Relaxed structures: Ru2IrNi

In Ru2IrNi, every Ir atom was replaced by Co, Rh or Pt. Each began in the structure of Ru2IrNi, and the atoms and the lattice relaxed within its symmetry.

Ru2IrNi (P3m1), relaxed in WC (Quantum ESPRESSO):
{"group": "P3m1", "cell": {"a": 2.683, "c": 8.336}, "sites": [["Ir", "1c", "2/3", "1/3", 0.6202], ["Ni", "1a", 0, 0, 0.3711], ["Ru", "1a", 0, 0, 0.8799], ["Ru", "1c", "2/3", "1/3", 0.1287]]}

Ru2PtNi (P3m1), relaxed in WC (Quantum ESPRESSO):
{"group": "P3m1", "cell": {"a": 2.698, "c": 8.416}, "sites": [["Ni", "1a", 0, 0, 0.3649], ["Pt", "1c", "2/3", "1/3", 0.6175], ["Ru", "1a", 0, 0, 0.888], ["Ru", "1c", "2/3", "1/3", 0.1296]]}

Ru2CoNi (P3m1), held on the lattice of Ru2IrNi, spin-polarized, relaxed in PBE (VASP):
{"group": "P3m1", "cell": {"a": 2.707, "c": 8.426}, "sites": [["Co", "1c", "2/3", "1/3", 0.6223], ["Ni", "1a", 0, 0, 0.3814], ["Ru", "1a", 0, 0, 0.8721], ["Ru", "1c", "2/3", "1/3", 0.1242]]}
